Relaxed structures from a DFT study of interstitial W in HfZrO4 (Cmmm)

They can include metastable forms and reference structures, such as a clean host or a free molecule. Learned potentials proposed many of the starting structures, and made any amorphous part.

A periodic cell (Hf12O48WZr12, charge +4), relaxed in r2SCAN:
73
Lattice="6.855 -6.8707 0 -6.855 -6.8707 0 0 0 -9.7154" pbc="T T T"
Hf -6.834 -6.869 -9.695
O -2.143 -6.788 -9.713
Hf -0.155 -6.666 -9.66
Hf -3.303 -3.651 -9.66
O -1.316 -3.531 -9.713
Hf 3.375 -3.449 -9.695
O -1.385 -10.355 -9.638
O 4.78 -6.842 -9.639
O 3.446 -9.048 -8.17
O -0.05 -8.143 -8.171
O 0.073 -12.351 -8.136
Zr 0.017 -10.236 -8.082
O -3.424 -9.045 -8.079
Zr -3.481 -6.962 -8.079
Zr 3.382 -6.955 -8.079
O 0.035 -5.503 -8.054
O -3.496 -4.817 -8.055
O 3.325 -4.84 -8.135
Zr 0.023 -3.356 -8.077
O -0.037 -1.275 -8.078
Hf -0.019 -13.646 -6.489
O -1.311 -10.31 -6.491
Hf 3.438 -10.292 -6.489
O 1.349 -10.204 -6.49
O 2.046 -6.989 -6.489
O -4.818 -6.913 -6.489
O -2.113 -6.905 -6.49
Hf -0.042 -6.899 -6.49
O 4.705 -6.88 -6.488
Hf 3.416 -3.546 -6.49
O -1.347 -3.416 -6.49
O 1.359 -3.407 -6.489
Zr 0.013 -10.236 -4.901
O -3.423 -9.045 -4.9
Zr -3.482 -6.963 -4.9
Zr 3.38 -6.954 -4.897
O 0.036 -5.503 -4.925
O -3.494 -4.817 -4.924
Zr 0.022 -3.357 -4.901
O -0.035 -1.276 -4.901
O 0.07 -12.351 -4.843
O 3.445 -9.048 -4.809
O -0.051 -8.143 -4.809
O 3.323 -4.839 -4.843
O -1.386 -10.351 -3.342
Hf -6.835 -6.87 -3.284
O -2.143 -6.789 -3.266
O 4.779 -6.842 -3.339
Hf -0.156 -6.668 -3.32
Hf -3.303 -3.652 -3.319
O -1.316 -3.53 -3.265
Hf 3.374 -3.448 -3.284
O -4.794 -6.941 -3.249
O 1.334 -3.379 -3.249
O 1.409 -10.011 -3.062
O 1.988 -7.178 -3.062
O -0.05 -12.421 -1.632
Zr -0.33 -10.413 -1.632
O 3.611 -9.063 -1.631
O -3.36 -9.026 -1.631
W 1.697 -8.597 -1.632
O -0.216 -8.127 -1.631
Zr -3.488 -6.946 -1.632
Zr 3.72 -6.776 -1.63
O 0.045 -5.502 -1.633
O -3.505 -4.818 -1.632
O 3.453 -4.77 -1.632
Zr 0.027 -3.373 -1.631
O -0.094 -1.294 -1.631
O 1.407 -10.011 -0.202
O 1.988 -7.178 -0.201
O -4.793 -6.942 -0.014
O 1.334 -3.381 -0.014

A periodic cell (Hf12O48WZr12, charge +4, atomic moments summing to 1.8 μB), relaxed in r2SCAN:
73
Lattice="6.855 -6.8707 0 -6.855 -6.8707 0 0 0 -9.7154" pbc="T T T"
Hf -6.79 -6.908 -9.68
O -2.116 -6.776 -9.694
Hf -0.126 -6.723 -9.673
Hf -3.307 -3.58 -9.673
O -1.316 -3.527 -9.694
Hf 3.358 -3.396 -9.68
O -1.401 -10.344 -9.609
O 4.824 -6.831 -9.609
O 3.426 -9.022 -8.154
O -0.004 -8.152 -8.154
O 0.1 -12.364 -8.143
Zr 0.035 -10.251 -8.087
O -3.426 -9.014 -8.07
Zr -3.467 -6.919 -8.075
Zr 3.389 -6.924 -8.086
O 0.071 -5.519 -8.079
O -3.504 -4.784 -8.079
O 3.325 -4.81 -8.143
Zr 0.034 -3.384 -8.074
O -0.007 -1.29 -8.07
Hf -0.01 -13.652 -6.49
O -1.295 -10.318 -6.491
O 1.356 -10.221 -6.489
O 2.067 -6.953 -6.49
O -4.801 -6.882 -6.489
O -2.091 -6.868 -6.49
Hf -0.019 -6.882 -6.489
O 4.719 -6.857 -6.49
Hf 3.433 -3.522 -6.488
Hf -3.413 -3.421 -6.489
O -1.341 -3.436 -6.489
O 1.369 -3.421 -6.489
Zr 0.033 -10.25 -4.894
O -3.425 -9.013 -4.909
Zr -3.466 -6.92 -4.904
Zr 3.389 -6.923 -4.894
O 0.071 -5.519 -4.899
O -3.502 -4.785 -4.899
Zr 0.034 -3.385 -4.904
O -0.006 -1.29 -4.909
O 0.098 -12.364 -4.835
O 3.427 -9.022 -4.824
O -0.004 -8.153 -4.824
O 3.323 -4.811 -4.835
O -1.402 -10.343 -3.37
O 4.824 -6.83 -3.37
Hf -6.79 -6.907 -3.299
O -2.116 -6.776 -3.284
Hf -0.126 -6.723 -3.306
Hf -3.306 -3.581 -3.306
O -1.315 -3.527 -3.284
Hf 3.358 -3.396 -3.299
O -4.761 -6.93 -3.23
O 1.329 -3.373 -3.23
O 1.35 -10.038 -3.014
O 2.073 -7.136 -3.014
O -0.118 -12.446 -1.631
Zr -0.443 -10.473 -1.632
O -3.33 -9 -1.632
O 3.685 -9.012 -1.633
W 1.711 -8.587 -1.633
O -0.262 -8.163 -1.632
Zr -3.424 -6.906 -1.632
Zr 3.866 -6.7 -1.631
O 0.04 -5.524 -1.632
O -3.472 -4.78 -1.632
O 3.542 -4.728 -1.632
Zr -0.008 -3.398 -1.631
O -0.101 -1.304 -1.632
O 2.073 -7.136 -0.251
O 1.35 -10.038 -0.25
O -4.761 -6.932 -0.033
O 1.329 -3.373 -0.033

A periodic cell (Hf12O48WZr12, charge +2), relaxed in r2SCAN:
73
Lattice="6.855 -6.8707 0 -6.855 -6.8707 0 0 0 -9.7154" pbc="T T T"
Hf -3.408 -10.305 -9.7
Hf 3.425 -10.306 -9.694
O -4.765 -6.881 -9.685
Hf 0.023 -6.878 -9.694
O 1.356 -3.437 -9.686
Hf -0.002 -0.01 -9.698
O -0.032 -12.419 -8.097
Zr 0.003 -10.309 -8.097
O -3.418 -8.986 -8.097
O 3.401 -8.99 -8.096
O 0.046 -8.196 -8.097
Zr -3.376 -6.899 -8.098
Zr 3.448 -6.878 -8.096
O -0.031 -5.574 -8.097
O 3.479 -4.767 -8.097
O -3.377 -4.743 -8.097
Zr -0.032 -3.416 -8.095
O 0.01 -1.331 -8.097
Hf -3.406 -10.307 -6.495
O 1.358 -10.311 -6.472
Hf 3.425 -10.307 -6.5
O -1.323 -10.236 -6.471
O -2.05 -6.995 -6.452
O -4.765 -6.879 -6.509
Hf 0.023 -6.879 -6.5
O 2.089 -6.877 -6.473
O 4.771 -6.949 -6.471
O 1.357 -3.435 -6.508
O -1.357 -3.32 -6.451
Hf -0.001 -0.01 -6.495
O -0.066 -5.473 -4.979
O -3.338 -4.844 -4.98
O -0.071 -12.433 -4.896
Zr 0.009 -10.361 -4.865
Zr -3.472 -6.963 -4.889
Zr 3.434 -6.825 -4.864
O 3.516 -4.753 -4.896
Zr 0.062 -3.354 -4.886
O -3.456 -9.019 -4.832
O 0.05 -1.296 -4.833
O 3.209 -9.053 -4.663
O 0.237 -8.133 -4.662
Hf -0.013 -13.692 -3.239
O 1.404 -10.718 -3.239
O -1.312 -10.262 -3.239
W 1.727 -8.59 -3.239
O 4.758 -6.925 -3.239
O -4.774 -6.799 -3.239
O -2.112 -6.779 -3.239
Hf -0.113 -6.47 -3.238
O 2.044 -6.463 -3.237
Hf -3.298 -3.849 -3.239
O -1.299 -3.535 -3.239
O 1.367 -3.51 -3.239
Hf 3.458 -3.496 -3.24
O 3.209 -9.054 -1.814
O 0.238 -8.135 -1.817
O -0.07 -12.433 -1.582
Zr 0.009 -10.361 -1.613
O -3.456 -9.019 -1.646
Zr -3.472 -6.962 -1.589
Zr 3.436 -6.824 -1.614
O 3.518 -4.753 -1.582
Zr 0.061 -3.354 -1.593
O 0.049 -1.296 -1.646
O -0.069 -5.472 -1.498
O -3.339 -4.844 -1.497
O 1.358 -10.309 -0.006
O -1.323 -10.238 -0.007
O -2.05 -6.996 -0.026
O 4.771 -6.951 -0.007
O 2.089 -6.876 -0.005
O -1.357 -3.32 -0.027

A periodic cell (Hf12O48WZr12, charge +2, atomic moments summing to 1.8 μB), relaxed in r2SCAN:
73
Lattice="6.855 -6.8707 0 -6.855 -6.8707 0 0 0 -9.7154" pbc="T T T"
O -1.358 -10.253 -9.691
Hf 3.397 -10.286 -9.693
O -4.764 -6.871 -9.679
Hf 0.025 -6.887 -9.693
O 4.779 -6.923 -9.695
O 1.331 -3.435 -9.679
Hf 3.406 -3.419 -9.683
Hf 0.013 -0.016 -9.682
O -0.017 -12.419 -8.088
Zr 0.014 -10.309 -8.084
O -3.442 -8.971 -8.087
O 3.373 -8.973 -8.086
O 0.05 -8.201 -8.087
Zr -3.373 -6.871 -8.087
Zr 3.408 -6.864 -8.089
O -0.02 -5.574 -8.087
O 3.439 -4.755 -8.086
O -3.412 -4.73 -8.085
Zr -0.059 -3.433 -8.085
O 0.01 -1.333 -8.086
O -1.357 -10.252 -6.479
Hf 3.398 -10.287 -6.48
Hf -6.838 -6.884 -6.49
O -4.763 -6.869 -6.494
Hf 0.026 -6.888 -6.48
O 4.781 -6.92 -6.483
O 1.332 -3.433 -6.494
Hf 3.41 -3.417 -6.491
O 1.327 -10.312 -6.442
O -2.052 -6.974 -6.447
O 2.098 -6.864 -6.443
O -1.379 -3.328 -6.446
O -0.07 -5.487 -4.952
O -0.069 -12.433 -4.879
Zr -0.074 -10.37 -4.871
Zr -3.462 -6.932 -4.877
Zr 3.504 -6.8 -4.877
O -3.362 -4.815 -4.949
O 3.491 -4.741 -4.88
Zr 0.032 -3.371 -4.876
O -3.469 -9.002 -4.83
O 0.037 -1.301 -4.831
O 3.24 -9.01 -4.697
O 0.18 -8.16 -4.699
Hf 0.012 -13.712 -3.229
O 1.367 -10.649 -3.225
O -1.36 -10.274 -3.229
W 1.712 -8.587 -3.228
O 4.783 -6.901 -3.229
O -4.774 -6.809 -3.229
O -2.122 -6.792 -3.229
Hf -0.114 -6.541 -3.231
O 2.056 -6.526 -3.232
Hf -3.317 -3.762 -3.227
O -1.31 -3.511 -3.228
O 1.342 -3.495 -3.228
Hf 3.411 -3.462 -3.229
O 3.243 -9.015 -1.757
O 0.183 -8.164 -1.76
O -0.068 -12.434 -1.578
Zr -0.081 -10.375 -1.582
O -3.468 -9.003 -1.627
Zr -3.464 -6.933 -1.581
Zr 3.497 -6.805 -1.588
O 3.493 -4.741 -1.578
Zr 0.03 -3.372 -1.581
O 0.036 -1.302 -1.628
O -0.07 -5.489 -1.508
O -3.362 -4.817 -1.505
O 1.325 -10.311 -0.015
O -2.053 -6.975 -0.011
O 2.096 -6.862 -0.016
O -1.379 -3.33 -0.01

A periodic cell (Hf12O48WZr12), relaxed in r2SCAN:
73
Lattice="6.855 -6.8707 0 -6.855 -6.8707 0 0 0 -9.7154" pbc="T T T"
O 1.387 -10.297 -9.7
O -4.793 -6.894 -9.686
Hf -0.006 -6.857 -9.699
O 2.059 -6.889 -9.698
Hf 6.807 -6.849 -9.713
Hf -3.4 -3.458 -9.7
O 1.383 -3.425 -9.687
O -0.057 -12.4 -8.097
Zr 0.011 -10.286 -8.097
O -3.412 -9.009 -8.097
O 3.439 -9.012 -8.096
O 0.008 -8.176 -8.097
Zr -3.406 -6.922 -8.097
Zr 3.435 -6.899 -8.095
O -0.042 -5.534 -8.096
O -3.366 -4.781 -8.097
O 3.504 -4.785 -8.097
Zr -0.001 -3.395 -8.096
O 0.004 -1.307 -8.097
Hf -3.363 -10.339 -6.479
O 1.388 -10.297 -6.494
O -1.304 -10.224 -6.462
O -2.083 -6.989 -6.457
O 4.751 -6.963 -6.462
O -4.793 -6.892 -6.508
Hf -0.006 -6.858 -6.493
O 2.059 -6.89 -6.495
Hf 6.807 -6.85 -6.479
Hf -3.399 -3.459 -6.494
O 1.384 -3.423 -6.507
O -1.323 -3.326 -6.457
O -0.088 -5.448 -4.969
O -3.318 -4.867 -4.968
O -0.034 -12.397 -4.9
Zr -3.505 -6.979 -4.888
O 3.482 -4.788 -4.9
Zr 0.099 -3.338 -4.885
Zr 0.085 -10.257 -4.824
O -3.439 -9.039 -4.828
Zr 3.358 -6.933 -4.815
O 0.032 -1.278 -4.829
O 3.312 -9.117 -4.733
O 0.134 -8.071 -4.731
Hf -0.042 -13.626 -3.239
O 1.481 -10.721 -3.24
O -1.315 -10.32 -3.239
W 1.727 -8.589 -3.24
O 4.766 -6.859 -3.239
O -4.796 -6.831 -3.239
O -2.161 -6.801 -3.239
Hf -0.164 -6.507 -3.239
O 1.962 -6.456 -3.237
Hf -3.246 -3.807 -3.239
Hf 3.49 -3.561 -3.24
O -1.247 -3.518 -3.239
O 1.389 -3.483 -3.238
Zr 0.087 -10.255 -1.657
O 3.31 -9.117 -1.745
O -3.438 -9.038 -1.65
O 0.133 -8.07 -1.748
Zr 3.36 -6.931 -1.661
O -0.033 -12.396 -1.578
Zr -3.505 -6.979 -1.591
O 3.484 -4.787 -1.577
Zr 0.097 -3.337 -1.593
O 0.032 -1.277 -1.649
O -0.091 -5.449 -1.508
O -3.32 -4.867 -1.51
Hf -3.363 -10.337 0.001
O -1.304 -10.225 -0.016
O -2.083 -6.989 -0.02
O 4.751 -6.965 -0.015
O -1.324 -3.326 -0.021

A periodic cell (Hf12O48WZr12, charge -2), relaxed in r2SCAN:
73
Lattice="6.855 -6.8707 0 -6.855 -6.8707 0 0 0 -9.7154" pbc="T T T"
O -1.337 -10.26 -9.674
Hf -0.02 -6.832 -9.651
Hf 3.479 -3.503 -9.714
O 1.376 -3.429 -9.692
O 2.047 -6.867 -9.644
O -2.107 -6.676 -9.496
O 0.021 -12.397 -8.101
Zr 0.017 -10.274 -8.103
O -3.431 -9.003 -8.115
O 3.467 -9.013 -8.129
O 0.006 -8.166 -8.08
Zr -3.513 -6.9 -8.072
Zr 3.457 -6.901 -8.13
O -0.014 -5.497 -8.065
O -3.49 -4.757 -8.106
O 3.491 -4.781 -8.085
Zr 0.011 -3.378 -8.103
O 0.032 -1.299 -8.111
Hf -3.359 -10.315 -6.486
O 1.386 -10.293 -6.491
O -1.303 -10.236 -6.47
O -2.097 -6.977 -6.451
O -4.82 -6.896 -6.455
O 2.098 -6.869 -6.516
O 4.792 -6.935 -6.517
Hf 6.819 -6.875 -6.468
Hf -3.41 -3.441 -6.511
O -1.32 -3.383 -6.488
O 1.383 -3.42 -6.494
Hf -0.013 -6.812 -6.446
O -3.39 -4.864 -5.003
O -0.007 -12.412 -4.894
O 0.265 -8.13 -4.878
Zr 3.448 -6.928 -4.859
O -0.074 -5.491 -4.893
O 3.522 -4.775 -4.931
Zr 0.063 -3.418 -4.875
Zr 0.086 -10.277 -4.809
O 3.491 -9.11 -4.816
O -3.437 -9.047 -4.825
Zr -3.521 -6.986 -4.841
O 0.022 -1.303 -4.83
O 2.026 -6.464 -3.392
O -1.344 -10.328 -3.271
W 1.83 -8.622 -3.33
O -2.132 -6.74 -3.344
Hf -3.25 -3.865 -3.254
O 1.385 -3.459 -3.253
Hf 0.021 -13.622 -3.201
O 1.466 -10.71 -3.21
O -4.732 -6.863 -3.166
O 4.783 -6.848 -3.225
Hf 3.461 -3.601 -3.247
O -1.261 -3.512 -3.225
Hf -0.071 -6.795 -3.114
O 3.369 -9.148 -1.8
Zr 0.014 -10.005 -1.679
Zr 3.272 -6.969 -1.688
O -0.018 -12.358 -1.589
O -3.449 -9.078 -1.645
O 3.428 -4.809 -1.585
Zr 0.083 -3.37 -1.608
O 0.023 -1.291 -1.645
O -0.866 -7.981 -1.461
Zr -3.148 -7.054 -1.543
O 0.059 -5.486 -1.528
O -3.286 -4.898 -1.522
Hf -0.003 -13.672 -0.042
O 1.37 -10.192 -0.022
O 4.768 -6.952 -0.038
O -4.737 -6.945 -0.045
Hf -3.423 -3.486 -0.015
O -1.329 -3.373 -0.024

A periodic cell (Hf12O48WZr12, charge -4), relaxed in r2SCAN:
73
Lattice="6.855 -6.8707 0 -6.855 -6.8707 0 0 0 -9.7154" pbc="T T T"
O 1.369 -10.366 -9.658
Hf -3.372 -10.31 -9.696
O -2.129 -6.893 -9.696
Hf 6.795 -6.864 -9.695
O 2.055 -6.809 -9.658
O -1.302 -3.409 -9.698
O -1.342 -10.289 -9.611
O 4.765 -6.88 -9.612
O 0.018 -12.389 -8.082
O -3.428 -9.01 -8.056
O 3.465 -9.03 -8.121
O -0.039 -8.143 -8.12
Zr -3.502 -6.934 -8.106
O -0.006 -5.475 -8.144
O -3.424 -4.829 -8.144
O 3.404 -4.784 -8.082
Zr 0.071 -3.37 -8.107
O -0.008 -1.294 -8.055
Zr 0.028 -10.243 -8.034
Zr 3.395 -6.93 -8.034
O -2.187 -6.734 -6.551
O -1.244 -3.572 -6.55
O -1.308 -10.325 -6.464
O 1.434 -10.203 -6.464
O 1.99 -6.97 -6.464
O -4.835 -6.906 -6.482
Hf -0.078 -6.782 -6.541
O 4.73 -6.848 -6.463
Hf -3.354 -3.52 -6.545
O 1.401 -3.397 -6.481
Hf -0.099 -13.624 -6.425
Hf 3.522 -3.55 -6.424
O 3.948 -9.098 -5.11
O -0.524 -8.077 -5.111
O -3.433 -9.025 -4.854
Zr -3.487 -6.935 -4.889
O 0.021 -5.482 -4.919
O -3.452 -4.823 -4.923
Zr 0.053 -3.368 -4.887
O 0.001 -1.278 -4.854
O 0.038 -12.358 -4.842
O 3.384 -4.815 -4.842
Zr 0.193 -9.993 -4.708
Zr 3.231 -7.185 -4.707
Hf -0.12 -6.85 -3.363
Hf -3.31 -3.46 -3.365
O -1.348 -10.35 -3.256
O -2.179 -6.895 -3.255
O 4.77 -6.825 -3.256
O -1.252 -3.406 -3.253
Hf -0.047 -13.636 -3.242
O -4.809 -6.886 -3.236
Hf 3.47 -3.539 -3.243
O 1.377 -3.417 -3.236
O 1.465 -10.715 -3.057
O 1.958 -6.465 -3.056
W 1.713 -8.589 -2.84
O -0.102 -12.447 -1.562
Zr -0.016 -10.287 -1.621
O -3.404 -8.996 -1.613
Zr -3.451 -6.89 -1.626
Zr 3.44 -6.886 -1.62
O -0.13 -5.494 -1.623
O -3.301 -4.81 -1.622
O 3.523 -4.727 -1.562
Zr 0.02 -3.415 -1.626
O -0.027 -1.306 -1.613
O 3.499 -9.008 -1.469
O -0.077 -8.164 -1.469
O -4.821 -6.883 -0.027
Hf -0.014 -6.774 -0.033
Hf -3.42 -3.529 -0.032
O 1.389 -3.419 -0.027

A periodic cell (Hf12O48WZr12, charge +6), relaxed in r2SCAN:
73
Lattice="6.855 -6.8707 0 -6.855 -6.8707 0 0 0 -9.7154" pbc="T T T"
Hf 3.345 -10.314 -9.66
Hf -6.782 -6.902 -9.652
Hf 0.094 -6.868 -9.667
O 1.299 -3.462 -9.655
O -1.397 -10.254 -9.645
O 4.827 -6.95 -9.642
O -4.72 -6.887 -9.627
Hf 3.354 -3.416 -9.65
O 0.031 -12.419 -8.087
Zr 0.05 -10.307 -8.087
O -3.442 -8.969 -8.087
O 3.316 -8.991 -8.086
O 0.112 -8.187 -8.087
Zr -3.252 -6.895 -8.086
Zr 3.382 -6.885 -8.086
O 0.019 -5.6 -8.084
O 3.398 -4.771 -8.086
O -3.439 -4.727 -8.085
Zr -0.139 -3.416 -8.085
O 0.021 -1.354 -8.086
O -1.397 -10.252 -6.529
Hf 3.346 -10.311 -6.511
Hf -6.782 -6.901 -6.521
O -4.721 -6.885 -6.545
Hf 0.095 -6.876 -6.5
O 4.827 -6.949 -6.532
O 1.3 -3.459 -6.517
Hf 3.355 -3.416 -6.523
O 1.272 -10.288 -6.388
O -1.99 -6.983 -6.392
O 2.161 -6.897 -6.376
O -1.426 -3.36 -6.409
O -3.492 -4.834 -5.011
O -0.093 -12.469 -4.857
Zr -0.239 -10.479 -4.939
Zr -3.517 -6.965 -4.929
Zr 3.678 -6.7 -4.936
O 0.028 -5.534 -4.911
O 3.525 -4.728 -4.859
Zr 0.057 -3.376 -4.898
O 0.075 -1.323 -4.856
O -3.458 -9.002 -4.839
O 3.104 -9 -4.57
O 0.343 -8.248 -4.538
O 1.348 -10.478 -3.23
O -1.372 -10.234 -3.229
W 1.803 -8.655 -3.227
O 4.807 -6.969 -3.228
O -4.761 -6.815 -3.229
O 2.128 -6.79 -3.229
Hf -0.235 -6.51 -3.23
O -2.206 -6.413 -3.228
Hf -3.164 -4.09 -3.229
O -1.315 -3.532 -3.228
O 1.337 -3.492 -3.228
Hf 3.377 -3.406 -3.229
Hf 0.048 -0.066 -3.23
O 3.105 -9.001 -1.888
O 0.346 -8.25 -1.926
O -0.091 -12.47 -1.601
O -3.457 -9.002 -1.619
O 3.526 -4.727 -1.599
Zr 0.056 -3.376 -1.559
O 0.076 -1.323 -1.603
Zr -0.24 -10.481 -1.52
Zr -3.518 -6.965 -1.529
Zr 3.677 -6.699 -1.523
O 0.029 -5.535 -1.548
O -3.494 -4.833 -1.447
O 1.272 -10.287 -0.071
O -1.989 -6.981 -0.065
O 2.161 -6.895 -0.082
O -1.426 -3.362 -0.048

A periodic cell (Hf12O48WZr12, charge -3, atomic moments summing to 0.8 μB), relaxed in r2SCAN:
73
Lattice="6.855 -6.8707 0 -6.855 -6.8707 0 0 0 -9.7154" pbc="T T T"
Hf -3.344 -10.311 -9.712
O 1.402 -10.254 -9.691
O 2.104 -6.862 -9.664
O 4.812 -6.932 -9.679
Hf -3.411 -3.436 -9.672
O -1.31 -3.37 -9.701
O 1.387 -3.407 -9.699
O 0.037 -12.383 -8.101
Zr 0.025 -10.262 -8.094
O -3.435 -8.992 -8.08
O 3.491 -9.007 -8.058
O 0.009 -8.152 -8.114
Zr -3.494 -6.895 -8.121
Zr 3.471 -6.893 -8.068
O 0.009 -5.485 -8.122
O -3.484 -4.757 -8.082
O 3.499 -4.77 -8.105
Zr 0.019 -3.366 -8.089
O 0.058 -1.288 -8.088
O -2.083 -6.669 -6.706
O 2.064 -6.869 -6.551
Hf -3.366 -10.36 -6.477
O -1.34 -10.24 -6.527
O 1.383 -10.18 -6.472
O 4.805 -6.935 -6.458
Hf 0.01 -6.828 -6.54
Hf -3.427 -3.476 -6.455
O -1.319 -3.356 -6.458
O 1.381 -3.408 -6.501
Hf 0.014 -13.659 -6.442
O -4.713 -6.932 -6.43
O -0.868 -7.959 -5.008
O 0.058 -5.462 -4.96
O 0.018 -12.342 -4.905
Zr -3.118 -7.039 -4.933
O -3.251 -4.887 -4.946
O 3.42 -4.785 -4.9
Zr 0.085 -3.352 -4.871
Zr 0.014 -9.99 -4.77
O -3.446 -9.061 -4.83
Zr 3.311 -6.951 -4.761
O 0.043 -1.273 -4.835
O 3.379 -9.139 -4.708
Hf -0.059 -6.772 -3.37
Hf 0.046 -13.591 -3.282
O 1.505 -10.69 -3.296
O -4.703 -6.845 -3.319
O 4.844 -6.761 -3.258
O -1.251 -3.485 -3.254
O -1.372 -10.382 -3.206
W 1.86 -8.576 -3.162
Hf -3.249 -3.826 -3.214
Hf 3.459 -3.599 -3.229
O 1.379 -3.443 -3.225
O -2.114 -6.754 -3.119
O 2.012 -6.412 -3.085
Zr 0.097 -10.249 -1.702
O -3.441 -9.035 -1.653
Zr 3.456 -6.936 -1.66
O 0.041 -1.287 -1.656
O 0.043 -12.399 -1.583
O 3.511 -9.11 -1.633
O 0.282 -8.095 -1.618
Zr -3.511 -6.974 -1.636
O -0.078 -5.467 -1.575
Zr 0.069 -3.401 -1.599
O -3.378 -4.855 -1.476
O 3.508 -4.763 -1.54
O -1.307 -10.207 -0.003
O -2.082 -6.968 -0.026
O -4.805 -6.889 -0.019
Hf 6.828 -6.859 -0.019
Hf 0.014 -6.801 -0.034

A periodic cell (Hf12O48WZr12, charge -1, atomic moments summing to 0.7 μB), relaxed in r2SCAN:
73
Lattice="6.855 -6.8707 0 -6.855 -6.8707 0 0 0 -9.7154" pbc="T T T"
O 1.392 -10.265 -9.69
O -4.788 -6.905 -9.683
Hf 0.008 -6.864 -9.702
O 2.055 -6.915 -9.688
Hf -3.416 -3.451 -9.703
O 1.379 -3.413 -9.684
O -0.055 -12.4 -8.097
Zr 0.006 -10.288 -8.096
O -3.423 -9.009 -8.097
O 3.455 -9.014 -8.097
O -0.007 -8.173 -8.097
Zr -3.4 -6.924 -8.097
Zr 3.442 -6.899 -8.097
O -0.042 -5.531 -8.096
O -3.365 -4.785 -8.097
O 3.502 -4.786 -8.096
Zr -0.008 -3.391 -8.096
O 0.015 -1.306 -8.097
Hf -3.353 -10.338 -6.475
O 1.392 -10.271 -6.505
O -1.313 -10.205 -6.463
O -2.081 -7 -6.458
O 4.76 -6.979 -6.464
O -4.788 -6.903 -6.511
Hf 0.008 -6.864 -6.49
O 2.055 -6.921 -6.504
Hf 6.801 -6.849 -6.476
Hf -3.415 -3.451 -6.492
O 1.38 -3.41 -6.51
O -1.326 -3.316 -6.458
O -0.096 -5.434 -4.989
O -3.31 -4.881 -4.989
O 0 -12.394 -4.917
Zr -3.504 -6.987 -4.892
O 3.445 -4.793 -4.916
Zr 0.097 -3.329 -4.89
Zr 0.092 -10.235 -4.774
O -3.442 -9.043 -4.816
Zr 3.353 -6.953 -4.772
O 0.032 -1.272 -4.816
O 3.331 -9.144 -4.707
O 0.117 -8.042 -4.707
Hf -0.031 -13.592 -3.239
O 1.529 -10.753 -3.236
O -1.358 -10.421 -3.241
W 1.723 -8.593 -3.239
O -4.782 -6.829 -3.239
O -2.171 -6.774 -3.24
O 4.804 -6.766 -3.237
Hf -0.171 -6.472 -3.239
O 1.917 -6.434 -3.241
Hf -3.237 -3.843 -3.239
Hf 3.477 -3.594 -3.24
O -1.238 -3.541 -3.238
O 1.374 -3.487 -3.239
O 3.33 -9.144 -1.771
O 0.116 -8.042 -1.771
Zr 0.093 -10.233 -1.706
O -3.44 -9.043 -1.662
Zr 3.355 -6.951 -1.704
O 0.034 -1.272 -1.662
O 0.001 -12.394 -1.562
Zr -3.505 -6.986 -1.587
O 3.447 -4.792 -1.561
Zr 0.096 -3.328 -1.587
O -0.098 -5.435 -1.489
O -3.312 -4.881 -1.489
Hf -3.355 -10.337 -0.002
O -1.313 -10.208 -0.014
O -2.081 -7 -0.02
O 4.76 -6.981 -0.015
Hf 6.8 -6.848 -0.003
O -1.327 -3.316 -0.02

A periodic cell (Hf12O48WZr12, charge +1, atomic moments summing to 0.9 μB), relaxed in r2SCAN:
73
Lattice="6.855 -6.8707 0 -6.855 -6.8707 0 0 0 -9.7154" pbc="T T T"
Hf -3.386 -10.315 -9.706
O 1.371 -10.305 -9.711
O -4.779 -6.886 -9.686
Hf 0.007 -6.876 -9.7
O 2.076 -6.88 -9.711
Hf 6.833 -6.87 -9.705
Hf -3.414 -3.438 -9.7
O 1.371 -3.431 -9.687
O -0.042 -12.413 -8.097
Zr 0.007 -10.302 -8.097
O -3.414 -8.993 -8.097
O 3.418 -8.996 -8.096
O 0.03 -8.191 -8.097
Zr -3.39 -6.9 -8.097
Zr 3.441 -6.885 -8.096
O -0.035 -5.558 -8.096
O -3.372 -4.757 -8.096
O 3.49 -4.773 -8.097
Zr -0.017 -3.415 -8.096
O 0.006 -1.323 -8.097
Hf -3.386 -10.316 -6.489
O 1.372 -10.306 -6.482
O -1.314 -10.233 -6.469
O -2.068 -6.99 -6.454
O 4.761 -6.952 -6.469
O -4.78 -6.884 -6.507
Hf 0.007 -6.878 -6.493
O 2.076 -6.881 -6.483
Hf 6.833 -6.871 -6.488
Hf -3.414 -3.438 -6.493
O 1.371 -3.429 -6.507
O -1.339 -3.325 -6.454
O -0.072 -5.464 -4.975
O -3.334 -4.852 -4.975
O -0.059 -12.418 -4.898
Zr 0.045 -10.314 -4.852
Zr -3.487 -6.966 -4.887
O 3.504 -4.768 -4.899
Zr 0.08 -3.35 -4.886
O -3.446 -9.026 -4.83
Zr 3.399 -6.874 -4.85
O 0.037 -1.29 -4.83
O 3.275 -9.083 -4.7
O 0.173 -8.103 -4.701
Hf -0.03 -13.663 -3.239
O 1.432 -10.723 -3.24
O -1.307 -10.284 -3.239
W 1.724 -8.592 -3.239
O 4.753 -6.902 -3.239
O -4.789 -6.819 -3.24
O -2.139 -6.778 -3.239
Hf -0.135 -6.495 -3.239
O 2.014 -6.461 -3.238
Hf -3.274 -3.821 -3.239
O -1.27 -3.537 -3.239
O 1.381 -3.496 -3.238
Hf 3.475 -3.524 -3.24
O 3.274 -9.084 -1.776
O 0.172 -8.103 -1.777
O -0.057 -12.418 -1.58
Zr 0.047 -10.313 -1.629
O -3.445 -9.026 -1.649
Zr -3.488 -6.966 -1.592
Zr 3.4 -6.872 -1.627
O 3.505 -4.768 -1.58
Zr 0.079 -3.35 -1.592
O 0.037 -1.289 -1.648
O -0.074 -5.464 -1.503
O -3.336 -4.852 -1.503
O -1.313 -10.235 -0.009
O -2.068 -6.99 -0.023
O 4.761 -6.953 -0.009
O -1.339 -3.326 -0.023
